Relaxed structures: Ba4BiSb

Biaxial strain was applied to Ba4BiSb in the (001) plane. Positive strain is tensile. The atoms and the rest of the lattice relaxed, so that the only stress is the imposed one.

Ba4BiSb (I4mm), -0.8% biaxial strain in the (001) plane, relaxed in PBE (VASP):
{"group": "I4mm", "cell": {"a": 5.288, "c": 19.245}, "sites": [["Ba", "2a", 0, 0, 0.321], ["Ba", "2a", 0, 0, 0.6811], ["Ba", "4b", 0, 0.5, 0.4984], ["Bi", "2a", 0, 0, 0.1345], ["Sb", "2a", 0, 0, 0.8667]]}

Ba4BiSb (I4mm), -1.6% biaxial strain in the (001) plane, relaxed in PBE (VASP):
{"group": "I4mm", "cell": {"a": 5.246, "c": 19.319}, "sites": [["Ba", "2a", 0, 0, 0.3209], ["Ba", "2a", 0, 0, 0.6812], ["Ba", "4b", 0, 0.5, 0.4984], ["Bi", "2a", 0, 0, 0.1345], ["Sb", "2a", 0, 0, 0.8666]]}

Ba4BiSb (I4mm), -2.4% biaxial strain in the (001) plane, relaxed in PBE (VASP):
{"group": "I4mm", "cell": {"a": 5.203, "c": 19.394}, "sites": [["Ba", "2a", 0, 0, 0.3209], ["Ba", "2a", 0, 0, 0.6812], ["Ba", "4b", 0, 0.5, 0.4984], ["Bi", "2a", 0, 0, 0.1345], ["Sb", "2a", 0, 0, 0.8666]]}

Ba4BiSb (I4mm), -2.4% biaxial strain in the (001) plane, other dimensions held, relaxed in PBE (VASP):
{"group": "I4mm", "cell": {"a": 5.203, "c": 19.174}, "sites": [["Ba", "2a", 0, 0, 0.3208], ["Ba", "2a", 0, 0, 0.6813], ["Ba", "4b", 0, 0.5, 0.4984], ["Bi", "2a", 0, 0, 0.1346], ["Sb", "2a", 0, 0, 0.8664]]}
